Ti2Ni4SnGa (P4/mmm)

Ti2Ni4SnGa was built from Ti2Ni4InGa (P4/mmm; itself made from Ni2MnGa by substitution) by replacing In by Sn.

How was it computed?
We optimised the atoms and lattice with plane-wave r2SCAN in our DFT code, keeping the symmetry. For comparison we relaxed it with the hybrid HSE06 (our DFT code) and PBEsol (our DFT code).

Computing times, on virtual CPUs of a shared AMD EPYC server
Method | k-points | One run
r2SCAN (our DFT code) | 9×9×6 | 48 s on 1 CPU
r2SCAN (VASP) | 9×9×6 | not given
PBEsol (our DFT code) | 9×9×6 | 47 s on 1 CPU
r2SCAN (our DFT code, second run) | 9×9×6 | 32 s on 1 CPU
MS1 (VASP) | 9×9×6 | not given
HSEsol (our DFT code) | 7×7×5 | 45 s on 4 CPUs
HSE06 (our DFT code) | 7×7×5 | 46 s on 4 CPUs
One run is the wall time to compute the 8-atom cell from scratch, at fixed geometry with those k-points, plus any analysis of its bands, orbitals and charges, which differs between methods.

The properties listed below are for a state with no moment on Ni. HSE06 tends to make a metal's bands too wide and its moments too large, so a GGA is often nearer to measurement. The density of states is a broadened average over interpolated bands, and can be 20% or more from the value at the Fermi level itself. A review of the runs doubts the density of states from HSE06 (our DFT code) and HSEsol (our DFT code), as the k-mesh, or the interpolation on it, may be too coarse.

Where are the atoms?
The crystal is tetragonal (P4/mmm). Its primitive cell in JSON:
{"lattice_angstrom": [[4.0545, 0.0, 0.0], [0.0, 4.0545, 0.0], [0.0, 0.0, 6.5385]], "species": ["Ti", "Ti", "Ni", "Ni", "Ni", "Ni", "Ga", "Sn"], "fractional": [[0.0, 0.0, 0.0], [0.0, 0.0, 0.5], [0.0, 0.5, 0.2742], [0.5, 0.0, 0.2742], [0.0, 0.5, 0.7258], [0.5, 0.0, 0.7258], [0.5, 0.5, 0.5], [0.5, 0.5, 0.0]]}

What does the calculation predict?
Property | r2SCAN | HSE06 | PBEsol
Formation energy (eV/atom) | −0.340 | −0.344 | −0.389
Volume per atom (Å³) | 13.44 | 13.41 | 13.26
Bulk modulus (GPa) | n/a | n/a | 170
Density of states at E_F (states/eV per atom) | 0.82 | 0.58 | 0.87
Shear modulus (GPa) | n/a | n/a | 52
Debye temperature from elasticity (K) | n/a | n/a | 358

It has no band gap in r2SCAN, and the states at the Fermi level are mainly Ti d and Ni d. It has none in HSEsol or HSE06 either.

What is known of its stability?
At 0 K, r2SCAN finds no imaginary vibration at the zone centre.